Computed properties of MgYScAl (F-43m)

The starting structure is a calculated one from the Alexandria database (agm001320039).

Method
The geometry is from r2SCAN (our DFT code, 500 eV cutoff) under symmetry constraints. Values from the hybrid HSE06 (our DFT code) follow a separate relaxation.

Computing times, on virtual CPUs of a shared AMD EPYC server
Method | k-points | One run
r2SCAN (our DFT code) | 9×9×9 | 22 s on 1 CPU
OFR2 (VASP) | 9×9×9 | not given
rSCAN (GPAW) | 9×9×9 | not given
HSE06 (our DFT code) | 7×7×7 | 46 s on 2 CPUs
HISS (our DFT code) | 7×7×7 | 44 s on 2 CPUs
One run is the wall time to compute the 4-atom cell from scratch, at fixed geometry with those k-points, plus any analysis of its bands, orbitals and charges, which differs between methods.

The plasma energy is the unscreened one, from the bands' slopes on the Fermi surface, which was sampled on a fine grid of its own, and not on the k-mesh. It is not the plasmon's energy, which is shifted by transitions between bands. Among metals that have been measured, Drude fits to optical data mostly come within 10% of such values for simple and noble metals. They are up to about 40% lower for transition metals and their compounds, and lower still for strongly correlated ones. The resistivity is only the part that phonons cause in a perfect, ordered crystal, by the Boltzmann equation with harmonic phonons and no thermal expansion. ABINIT's is scaled to our DFT code's PBEsol plasma energy. In tests, half of 74 compounds measured 1.1 to 2 times r2SCAN's value, or 1.2 to 2.1 times PBEsol's, in part from their defects. A quarter measured more, carbides often several times as much, and a few about a third less than was computed. HSE06 tends to make a metal's bands too wide and its moments too large, so a GGA is often nearer to measurement.

Structure
The crystal is cubic (F-43m). Its primitive cell in POSCAR format:
MgYScAl
1.0
0 3.5748 3.5748
3.5748 0 3.5748
3.5748 3.5748 0
Mg Al Sc Y
1 1 1 1
Direct
0.75 0.75 0.75
0.25 0.25 0.25
0.5 0.5 0.5
0 0 0

Stability
At 0 K, r2SCAN finds no imaginary vibration in a supercell of 32 atoms.

Properties
Property | Method and value
Formation energy (eV/atom) | r2SCAN gives −0.316, HSE06 gives −0.332
Volume per atom (Å³) | r2SCAN gives 22.84, HSE06 gives 22.75
Resistivity from phonons at 300 K (mean over directions), in μΩ cm | r2SCAN gives 27.8
Drude plasma energy (mean over directions), in eV | r2SCAN gives 3.12

It has no band gap in r2SCAN, and the states at the Fermi level are mainly Sc d and Y d. It has none in HSE06 or HISS either.